Relaxed structures: WAl5

In WAl5, one W atom in 6 was replaced by Mo, Hf or Ta. All runs used one cell of 36 atoms, in which the atoms and the lattice relaxed.

WAl5 (C2/c), relaxed in r2SCAN:
{"group": "C2/c", "cell": {"a": 8.481, "b": 4.895, "c": 9.188, "beta": 107.87}, "sites": [["Al", "4e", 0, 0.0929, 0.25], ["Al", "8f", 0.0811, 0.25, 0.9934], ["Al", "8f", 0.1713, 0.421, 0.75], ["W", "4d", 0.25, 0.25, 0.5]]}

WAl5 (C2/c), relaxed in PBEsol:
{"group": "C2/c", "cell": {"a": 8.498, "b": 4.906, "c": 9.177, "beta": 107.93}, "sites": [["Al", "4e", 0, 0.0942, 0.25], ["Al", "8f", 0.081, 0.2501, 0.993], ["Al", "8f", 0.172, 0.4218, 0.75], ["W", "4d", 0.25, 0.25, 0.5]]}

Mo substituting for W in WAl5 (C2/c), 1 in 6, relaxed in r2SCAN:
{"group": "P-1", "cell": {"a": 8.48, "b": 8.481, "c": 9.188, "alpha": 98.83, "beta": 98.83, "gamma": 119.99}, "sites": [["Al", "2i", 0.0022, 0.8358, 0.5067], ["Al", "2i", 0.0214, 0.6354, 0.2501], ["Al", "2i", 0.031, 0.9689, 0.2501], ["Al", "2i", 0.0311, 0.3121, 0.2502], ["Al", "2i", 0.1644, 0.9976, 0.9933], ["Al", "2i", 0.1687, 0.6688, 0.0062], ["Al", "2i", 0.3019, 0.6975, 0.7498], ["Al", "2i", 0.302, 0.355, 0.7497], ["Al", "2i", 0.3115, 0.0305, 0.7497], ["Al", "2i", 0.3312, 0.8313, 0.4933], ["Al", "2i", 0.3359, 0.5023, 0.5066], ["Al", "2i", 0.3548, 0.3022, 0.25], ["Al", "2i", 0.364, 0.6354, 0.2502], ["Al", "2i", 0.3645, 0.9785, 0.25], ["Al", "2i", 0.4978, 0.6644, 0.9935], ["Mo", "1g", 0, 0.5, 0.5], ["W", "1d", 0.5, 0, 0], ["W", "2i", 0.1669, 0.333, 0], ["W", "2i", 0.3334, 0.1666, 0.5]]}

Mo substituting for W in WAl5 (C2/c), 1 in 6, relaxed in PBEsol:
{"group": "P-1", "cell": {"a": 8.498, "b": 8.498, "c": 9.176, "alpha": 98.86, "beta": 98.86, "gamma": 119.99}, "sites": [["Al", "2i", 0.0024, 0.8359, 0.5071], ["Al", "2i", 0.0205, 0.6349, 0.2502], ["Al", "2i", 0.0315, 0.9684, 0.2501], ["Al", "2i", 0.0315, 0.313, 0.2503], ["Al", "2i", 0.1642, 0.9974, 0.9928], ["Al", "2i", 0.1689, 0.6689, 0.0067], ["Al", "2i", 0.3014, 0.6978, 0.7497], ["Al", "2i", 0.3016, 0.3541, 0.7497], ["Al", "2i", 0.3125, 0.031, 0.7497], ["Al", "2i", 0.331, 0.8311, 0.4929], ["Al", "2i", 0.336, 0.5024, 0.5071], ["Al", "2i", 0.3539, 0.3018, 0.25], ["Al", "2i", 0.3645, 0.635, 0.2502], ["Al", "2i", 0.3649, 0.9794, 0.25], ["Al", "2i", 0.4976, 0.6643, 0.993], ["Mo", "1g", 0, 0.5, 0.5], ["W", "1d", 0.5, 0, 0], ["W", "2i", 0.1669, 0.333, 0], ["W", "2i", 0.3334, 0.1667, 0.5]]}

Hf substituting for W in WAl5 (C2/c), 1 in 6, relaxed in r2SCAN:
{"group": "P-1", "cell": {"a": 8.535, "b": 8.536, "c": 9.228, "alpha": 81.17, "beta": 72.09, "gamma": 60.02}, "sites": [["Al", "2i", 0.0017, 0.3331, 0.9912], ["Al", "2i", 0.0222, 0.1155, 0.2477], ["Al", "2i", 0.0262, 0.7834, 0.252], ["Al", "2i", 0.0308, 0.4376, 0.2473], ["Al", "2i", 0.1601, 0.3378, 0.508], ["Al", "2i", 0.1649, 0.0004, 0.4923], ["Al", "2i", 0.2995, 0.8931, 0.7535], ["Al", "2i", 0.3003, 0.5536, 0.7529], ["Al", "2i", 0.3094, 0.222, 0.7534], ["Al", "2i", 0.3311, 0.9986, 0.0066], ["Al", "2i", 0.3367, 0.6655, 0.9944], ["Al", "2i", 0.3566, 0.4434, 0.2515], ["Al", "2i", 0.3618, 0.1162, 0.2468], ["Al", "2i", 0.3658, 0.7738, 0.2521], ["Al", "2i", 0.4969, 0.6626, 0.5081], ["Hf", "1f", 0.5, 0, 0.5], ["W", "1a", 0, 0, 0], ["W", "2i", 0.1668, 0.666, 0.5004], ["W", "2i", 0.3336, 0.3332, 0]]}

Hf substituting for W in WAl5 (C2/c), 1 in 6, relaxed in PBEsol:
{"group": "P-1", "cell": {"a": 8.554, "b": 8.556, "c": 9.215, "alpha": 81.14, "beta": 72.03, "gamma": 60.02}, "sites": [["Al", "2i", 0.0019, 0.3331, 0.9907], ["Al", "2i", 0.0211, 0.116, 0.2477], ["Al", "2i", 0.0273, 0.7837, 0.2518], ["Al", "2i", 0.0313, 0.4365, 0.2473], ["Al", "2i", 0.1601, 0.3377, 0.5086], ["Al", "2i", 0.1652, 0.0006, 0.4918], ["Al", "2i", 0.2991, 0.8943, 0.7535], ["Al", "2i", 0.2998, 0.5531, 0.7529], ["Al", "2i", 0.3107, 0.2211, 0.7534], ["Al", "2i", 0.3309, 0.9986, 0.0073], ["Al", "2i", 0.3369, 0.6655, 0.9937], ["Al", "2i", 0.3554, 0.4444, 0.2513], ["Al", "2i", 0.3625, 0.1167, 0.2468], ["Al", "2i", 0.3662, 0.7726, 0.2519], ["Al", "2i", 0.4966, 0.6628, 0.5086], ["Hf", "1f", 0.5, 0, 0.5], ["W", "1a", 0, 0, 0], ["W", "2i", 0.1668, 0.666, 0.5004], ["W", "2i", 0.3335, 0.3332, 0]]}

Ta substituting for W in WAl5 (C2/c), 1 in 6, relaxed in r2SCAN:
{"group": "P-1", "cell": {"a": 8.505, "b": 8.506, "c": 9.205, "alpha": 72.07, "beta": 81.15, "gamma": 60.0}, "sites": [["Al", "2i", 0.053, 0.8017, 0.7512], ["Al", "2i", 0.0542, 0.1443, 0.7495], ["Al", "2i", 0.062, 0.4692, 0.7511], ["Al", "2i", 0.1651, 0.3372, 0.4928], ["Al", "2i", 0.1653, 0.9973, 0.5073], ["Al", "2i", 0.1662, 0.8361, 0.9937], ["Al", "2i", 0.1667, 0.4979, 0.0077], ["Al", "2i", 0.2723, 0.8649, 0.2509], ["Al", "2i", 0.2795, 0.1893, 0.2484], ["Al", "2i", 0.2818, 0.5291, 0.2507], ["Al", "2i", 0.3849, 0.1369, 0.7514], ["Al", "2i", 0.3854, 0.4781, 0.7509], ["Al", "2i", 0.3943, 0.8011, 0.7517], ["Al", "2i", 0.4994, 0.8308, 0.0073], ["Al", "2i", 0.4998, 0.3324, 0.5071], ["Ta", "1f", 0.5, 0, 0.5], ["W", "1e", 0.5, 0.5, 0], ["W", "2i", 0.1664, 0.6668, 0.5001], ["W", "2i", 0.167, 0.1664, 0]]}

Ta substituting for W in WAl5 (C2/c), 1 in 6, relaxed in PBEsol:
{"group": "P-1", "cell": {"a": 8.522, "b": 8.523, "c": 9.196, "alpha": 81.12, "beta": 72.02, "gamma": 60.01}, "sites": [["Al", "2i", 0.0023, 0.3333, 0.9919], ["Al", "2i", 0.0211, 0.1151, 0.2491], ["Al", "2i", 0.0298, 0.7821, 0.2506], ["Al", "2i", 0.0312, 0.4372, 0.2489], ["Al", "2i", 0.1627, 0.3349, 0.5077], ["Al", "2i", 0.1678, 0.0002, 0.4924], ["Al", "2i", 0.3007, 0.8953, 0.7517], ["Al", "2i", 0.3012, 0.5526, 0.7512], ["Al", "2i", 0.3117, 0.2199, 0.7516], ["Al", "2i", 0.3306, 0.9994, 0.0078], ["Al", "2i", 0.3363, 0.6662, 0.9932], ["Al", "2i", 0.3548, 0.4465, 0.2504], ["Al", "2i", 0.3636, 0.1155, 0.2487], ["Al", "2i", 0.3652, 0.7714, 0.2508], ["Al", "2i", 0.4971, 0.6653, 0.5077], ["Ta", "1f", 0.5, 0, 0.5], ["W", "1a", 0, 0, 0], ["W", "2i", 0.1668, 0.6664, 0.5001], ["W", "2i", 0.3336, 0.333, 0]]}
